Computed properties of Nb4W3Mo4 (C2/m)

The starting structure is a calculated one from the Alexandria database (agm003381076).

We optimised the atoms and lattice with plane-wave r2SCAN in our DFT code, keeping the symmetry. We then ran the hybrid HSE06 (our DFT code) on the result. For comparison we relaxed it with PBEsol (our DFT code).

Computing times, on virtual CPUs of a shared AMD EPYC server
Method | k-points | One run
r2SCAN (our DFT code) | 12×7×7 | 2.8 min on 2 CPUs
r2SCAN (VASP) | 12×7×7 | not given
PBEsol (our DFT code) | 12×7×7 | 75 s on 2 CPUs
r2SCAN+SOC (our DFT code) | 12×7×7 | 2.5 min on 8 CPUs
HSE06 (our DFT code) | 11×7×7 | 85 s on 16 CPUs
HISS (our DFT code) | 11×7×7 | 1.9 min on 16 CPUs
One run is the wall time to compute the 11-atom cell from scratch, at fixed geometry with those k-points, plus any analysis of its bands, orbitals and charges, which differs between methods.

HSE06 tends to make a metal's bands too wide and its moments too large, so a GGA is often nearer to measurement. The density of states is a broadened average over interpolated bands, and can be 20% or more from the value at the Fermi level itself.

The crystal is monoclinic (C2/m). Its primitive cell in fractional coordinates:
a, b, c = 2.778, 4.53, 14.58 Å; α, β, γ = 98.94°, 93.57°, 90°
Nb 0.5404 0.8176 0.6353
Nb 0.4596 0.1824 0.3647
Nb 0.3664 0.5461 0.0922
Nb 0.6336 0.4539 0.9078
Mo 0.2716 0.9082 0.8165
Mo 0.7284 0.0918 0.1835
Mo 0.8213 0.727 0.454
Mo 0.1787 0.273 0.546
W 0 0 0
W 0.0808 0.6368 0.2736
W 0.9192 0.3632 0.7264

Property | Method and value
Formation energy (eV/atom) | r2SCAN gives −0.075, PBEsol gives −0.079
Volume per atom (Å³) | r2SCAN gives 16.44, PBEsol gives 16.11
Bulk modulus (GPa) | PBEsol gives 256
Density of states within 0.4 eV of E_F (states/eV per atom) | r2SCAN gives 0.52, HSE06 gives 0.43, PBEsol gives 0.53
Shear modulus (GPa) | PBEsol gives 107
Debye temperature from elasticity (K) | PBEsol gives 389

It has no band gap in r2SCAN, and the states at the Fermi level are mainly Nb d, Mo d and W d. It has none in HSE06 or HISS either. The machine-learned potential PET-OMAD-S disagrees on the shear modulus, giving 78 GPa.

At 0 K, PBEsol finds no imaginary vibration at the zone centre.